Monoclinic PbSn4ZnSe6 from first principles

The starting structure is that of PbSn2Se3 (P-3m1), with 1/2 of the Pb replaced by Zn in one ordered arrangement.

r2SCAN: meta-GGA DFT (VASP), gave the structure
PBEsol: plane-wave DFT (GPAW), relaxed for itself
PET-MAD-S 1.6: machine-learned potential, relaxed for itself

Computing times, on virtual CPUs of a shared Intel Xeon server
Method | k-points | One run
r2SCAN (VASP) | 4×7×3 | not given
r2SCAN (GPAW) | 4×7×3 | 14 min on 8 CPUs
PBEsol (GPAW) | 4×7×3 | 2 min on 6 CPUs
rMS-RPBEl (VASP) | 4×7×3 | not given
HSE06 (VASP) | 4×8×4 | not given
PET-MAD-S 1.6 | n/a | under 1 s on 1 CPU
One run is the wall time to compute the 12-atom cell from scratch, at fixed geometry with those k-points, plus any analysis of its bands, orbitals and charges, which differs between methods. HSE06 (VASP) takes its exact exchange from every second k-point along each axis.

A machine-learned potential finds that this structure, once disturbed, distorts and gains at least 18 meV per atom. The density of states is a broadened average over interpolated bands, and can be 20% or more from the value at the Fermi level itself.

data_PbSn4ZnSe6
_symmetry_space_group_name_H-M 'P2/m'
_symmetry_Int_Tables_number 10
_cell_length_a 7.341
_cell_length_b 4.256
_cell_length_c 10.25
_cell_angle_alpha 90
_cell_angle_beta 91.26
_cell_angle_gamma 90
loop_
_atom_site_label
_atom_site_fract_x
_atom_site_fract_y
_atom_site_fract_z
Zn1 0.5 0.5 0
Se1 0.3415 0 0.1673
Se2 0.7794 0.5 0.1428
Se3 0 0 0.5
Se4 0.5 0.5 0.5
Sn1 0.6645 0 0.3253
Sn2 0.1774 0.5 0.3331
Pb1 0 0 0

Property | Method and value
Formation energy (eV/atom) | r2SCAN gives −0.441, PBEsol gives −0.416, PET-MAD-S 1.6 gives −0.446
Volume per atom (Å³) | r2SCAN gives 26.68, PBEsol gives 25.28, PET-MAD-S 1.6 gives 26.42
Bulk modulus (GPa) | PET-MAD-S 1.6 gives 38
Density of states within 0.4 eV of E_F (states/eV per atom) | r2SCAN gives 0.07, PBEsol gives 0.15

It has no band gap in r2SCAN. It has none in HSE06 either.

At 0 K, PET-MAD-S 1.6 finds it unstable, with imaginary vibration at the zone centre (down to 87i cm⁻¹).